Relaxed structures: Mg2CdSe3

In Mg2CdSe3, a fraction x of the Cd atoms was replaced by Hg. Every composition used one cell of 12 atoms with 2 of these sites, and the atoms and the lattice relaxed.

Mg2CdSe3 (Cc), relaxed in HSE06 (VASP):
{"group": "Cc", "cell": {"a": 7.358, "b": 12.745, "c": 7.365, "beta": 109.5}, "sites": [["Cd", "4a", 0.498, 0.0851, 0.4994], ["Mg", "4a", 0.498, 0.2514, 0], ["Mg", "4a", 0.4996, 0.4171, 0.5], ["Se", "4a", 0.1143, 0.0831, 0.3707], ["Se", "4a", 0.1268, 0.2446, 0.8711], ["Se", "4a", 0.1292, 0.4123, 0.3821]]}

Mg2CdSe3 (Cc), relaxed in PBEsol (VASP):
{"group": "Cc", "cell": {"a": 7.329, "b": 12.689, "c": 7.34, "beta": 109.56}, "sites": [["Cd", "4a", 0.0019, 0.4151, 0.0005], ["Mg", "4a", 0.0022, 0.2491, 0.5], ["Mg", "4a", 0.5, 0.4172, 0.4999], ["Se", "4a", 0.3718, 0.0866, 0.1192], ["Se", "4a", 0.3741, 0.2544, 0.6285], ["Se", "4a", 0.3841, 0.4166, 0.1286]]}

Mg4CdHgSe6 (P1), relaxed in PBEsol (VASP):
12
Lattice="3.669 -6.3514 -0.0025 3.6684 6.3511 -0.003 -2.4651 -0.0002 6.9318" pbc="T T T"
Se 2.428 1.11 0.83
Se 2.421 -3.252 0.899
Se 6.189 -1.063 0.896
Mg 2.455 -3.187 3.469
Cd 2.45 1.087 3.466
Mg 2.426 5.304 3.466
Se 1.2 -1.094 4.267
Se 4.935 1.064 4.353
Se 1.196 3.235 4.357
Mg 1.205 -5.304 6.923
Hg 1.218 -1.087 6.926
Mg 1.221 3.185 6.925

Mg4CdHgSe6 (P1), relaxed in r2SCAN (VASP):
12
Lattice="3.6793 -6.3722 0.0008 3.6788 6.3719 0 -2.466 -0.0003 6.9454" pbc="T T T"
Hg 3.694 -1.09 0.002
Se 2.429 1.133 0.824
Se 2.419 -3.278 0.906
Se 6.221 -1.062 0.909
Mg 2.465 -3.205 3.478
Cd 2.461 1.09 3.479
Mg 2.437 5.319 3.477
Se 1.202 -1.115 4.266
Se 4.966 1.063 4.372
Se 1.194 3.258 4.371
Mg 1.215 -5.32 6.94
Mg 1.23 3.203 6.94

Mg2HgSe3 (Cc), relaxed in PBEsol (VASP):
{"group": "Cc", "cell": {"a": 7.345, "b": 12.714, "c": 7.377, "beta": 109.72}, "sites": [["Hg", "4a", 0.0016, 0.4133, 0.9987], ["Mg", "4a", 0.0031, 0.2495, 0.5006], ["Mg", "4a", 0.4985, 0.4181, 0.4998], ["Se", "4a", 0.3702, 0.0865, 0.1165], ["Se", "4a", 0.3741, 0.2565, 0.6308], ["Se", "4a", 0.3867, 0.4158, 0.1302]]}
